Relaxed structures: TiSnS4

One point defect at a time was put into strained TiSnS4: S vacancy (next to 3 Ti); S-on-Sn antisite; H interstitial. The perfect cell has 24 atoms. Its lattice was held, and the atoms relaxed.

A neutral S vacancy (next to 3 Ti) in TiSnS4 (P-3m1), under -1.2% of biaxial strain in the (0001) plane, 24-atom cell, spin-polarized, relaxed in PBE+D3(BJ) (VASP):
{"group": "P3m1", "cell": {"a": 6.976, "c": 11.446}, "sites": [["S", "1a", 0, 0, 0.864], ["S", "1c", "2/3", "1/3", 0.1329], ["S", "1c", "2/3", "1/3", 0.6418], ["S", "3d", 0.0046, 0.5023, 0.8662], ["S", "3d", 0.1616, 0.3232, 0.6081], ["S", "3d", 0.1646, 0.3292, 0.1355], ["S", "3d", 0.5031, 0.0062, 0.3775], ["Sn", "1b", "1/3", "2/3", 0.0046], ["Sn", "3d", 0.3331, 0.1666, 0.9987], ["Ti", "1b", "1/3", "2/3", 0.492], ["Ti", "3d", 0.3726, 0.1863, 0.5092]]}

A neutral S-on-Sn antisite in TiSnS4 (P-3m1), under -1.2% of biaxial strain in the (0001) plane, 24-atom cell, relaxed in PBE+D3(BJ) (VASP):
{"group": "P-3m1", "cell": {"a": 6.976, "c": 11.446}, "sites": [["S", "1a", 0, 0, 0], ["S", "2d", "1/3", "2/3", 0.1336], ["S", "2d", "1/3", "2/3", 0.6216], ["S", "6i", 0.1585, 0.317, 0.8694], ["S", "6i", 0.1668, 0.3337, 0.38], ["Sn", "3e", 0, 0.5, 0], ["Ti", "1b", 0, 0, 0.5], ["Ti", "3f", 0, 0.5, 0.5]]}

A neutral H interstitial in TiSnS4 (P-3m1), under -1.2% of biaxial strain in the (0001) plane, 24-atom cell, relaxed in PBE+D3(BJ) (VASP):
25
Lattice="6.9758 0 0 -3.4879 6.0412 0 0 0 11.4464" pbc="T T T"
Sn 1.677 2.982 0.16
Sn 5.165 2.98 0.185
Sn -0.065 6 0.16
Sn 3.419 6 0.16
S 1.677 0.966 1.694
S 5.165 0.965 1.703
S -0.066 3.988 1.702
S 3.419 3.988 1.703
S 1.672 4.994 4.357
S -0.054 1.963 4.465
S 3.397 1.963 4.466
S -1.816 5.015 4.466
Ti 5.161 2.981 5.757
Ti 1.673 3.091 5.809
Ti 0.023 5.946 5.81
Ti 3.321 5.946 5.81
S 1.672 0.967 7.132
S 5.16 0.963 7.206
S -0.069 3.989 7.206
S 3.412 3.989 7.206
H 1.67 0.967 8.493
S -0.075 1.978 10.066
S 3.428 1.978 10.066
S -1.811 4.985 10.066
S 1.677 4.994 10.061
